Crystal record: W2S3O3 (Fmmm)

This crystal was modelled from WO3 (Pm-3m) by replacing 50% of the O by S in an ordered pattern.

The geometry is from r2SCAN (VASP, 520 eV cutoff) under symmetry constraints. Single-point runs followed with WC (Quantum ESPRESSO). Values from the machine-learned potential PET-MAD-S 1.6 follow a separate relaxation.

Computing times, on virtual CPUs of a shared Intel Xeon server
Method | k-points | One run
r2SCAN (VASP) | 9×9×9 | not given
r2SCAN (GPAW) | 9×9×9 | 13 min on 8 CPUs
WC (Quantum ESPRESSO) | 9×9×9 | not given
revTPSS (VASP) | 9×9×9 | not given
HSEsol (VASP) | 5×5×5 | not given
PET-MAD-S 1.6 | n/a | under 1 s on 1 CPU
One run is the wall time to compute the 8-atom cell from scratch, at fixed geometry with those k-points, plus any analysis of its bands, orbitals and charges, which differs between methods.

The cell's proportions changed by 24% as it relaxed. A machine-learned potential finds that this structure, once disturbed, distorts and gains at least 157 meV per atom. The formation energy's elemental references include the S8 molecule. The density of states is a broadened average over interpolated bands, and can be 20% or more from the value at the Fermi level itself.

Property | Method and value
Formation energy (eV/atom) | r2SCAN gives −1.091
Volume per atom (Å³) | r2SCAN gives 18.81, PET-MAD-S 1.6 gives 18.81
Bulk modulus (GPa) | PET-MAD-S 1.6 gives 158
Density of states within 0.4 eV of E_F (states/eV per atom) | r2SCAN gives 0.27, WC gives 0.32

It has no band gap in r2SCAN, and the states at the Fermi level are mainly S p and W d.

At 0 K, PET-MAD-S 1.6 finds it unstable, with imaginary vibration at the zone centre (down to 264i cm⁻¹).

The crystal is orthorhombic (Fmmm). Its primitive cell in fractional coordinates:
a, b, c = 6.032, 6.328, 6.032 Å; α, β, γ = 54.6°, 77.56°, 54.6°
S 0.25 0 0.25
S 0.75 0 0.75
S 0.25 0.5 0.25
O 0.75 0.5 0.75
O 0.25 0 0.75
O 0.75 0 0.25
W 0.9782 0.0436 0.9782
W 0.5218 0.9564 0.5218